Crystal record: WV4C5 (P3m1)

WV4C5 was built from WSi4C5 (P3m1; itself made from SiC by substitution) by replacing Si by V.

How was it computed?
Structure relaxed by r2SCAN in the program VASP. Also run on that structure: the hybrid HSE06 (VASP).

Computing times, on virtual CPUs of a shared Intel Xeon server
Method | k-points | One run
r2SCAN (VASP) | 10×10×2 | not given
r2SCAN (GPAW) | 10×10×2 | 6.8 min on 8 CPUs
rMS-RPBEl (VASP) | 10×10×2 | not given
HSE06 (VASP) | 16×16×4 | not given
RPA@r2SCAN (VASP) | n/a | not given
One run is the wall time to compute the 10-atom cell from scratch, at fixed geometry with those k-points, plus any analysis of its bands, orbitals and charges, which differs between methods. HSE06 (VASP) takes its exact exchange from every second k-point along each axis. The RPA's time for a cell covers about twenty starts of its program, on the primitive cell and several k-meshes, which count as one run.

The cell's proportions changed by 48% as it relaxed. A machine-learned potential finds that this structure, once disturbed, distorts and gains at least 146 meV per atom. The formation energy's elemental references include diamond-cubic C. HSE06 tends to make a metal's bands too wide and its moments too large, so a GGA is often nearer to measurement. The density of states is a broadened average over interpolated bands, and can be 20% or more from the value at the Fermi level itself.

Where are the atoms?
The crystal is trigonal (P3m1). Its primitive cell in JSON:
{"lattice_angstrom": [[3.4595, 0.0, 0.0], [-1.7298, 2.996, 0.0], [0.0, 0.0, 10.1654]], "species": ["C", "C", "C", "C", "C", "V", "V", "V", "V", "W"], "fractional": [[0.0, 0.0, 0.9837], [0.6667, 0.3333, 0.3742], [0.3333, 0.6667, 0.1869], [0.0, 0.0, 0.5731], [0.3333, 0.6667, 0.7734], [0.0, 0.0, 0.7746], [0.3333, 0.6667, 0.9684], [0.6667, 0.3333, 0.1654], [0.3333, 0.6667, 0.5834], [0.0, 0.0, 0.3667]]}

What is known of its stability?
At 0 K, the machine-learned potential PET-MAD-S 1.6 finds it unstable against strain. The RPA's numerical error is about 5 meV per atom in a crystal with a clear gap and 15 in one without, or at times three times that, so it doesn't resolve smaller differences. In RPA@r2SCAN (VASP), at the r2SCAN geometry, this crystal's formation energy from the elements is 0.052 eV/atom.

What does the calculation predict?
Property | Method and value
Formation energy (eV/atom) | r2SCAN gives −0.103
Volume per atom (Å³) | r2SCAN gives 10.54
Density of states at E_F (states/eV per atom) | r2SCAN gives 0.56, HSE06 gives 0.41

It has no band gap in r2SCAN, and the states at the Fermi level are mainly V d. It has none in HSE06 either. RPA@r2SCAN in the program VASP disagrees on the formation energy, giving 0.052 eV/atom. rMS-RPBEl in the program VASP disagrees on the formation energy, giving 0.037 eV/atom. The tight-binding model GFN1-xTB has no result, as it relaxes the crystal to another structure.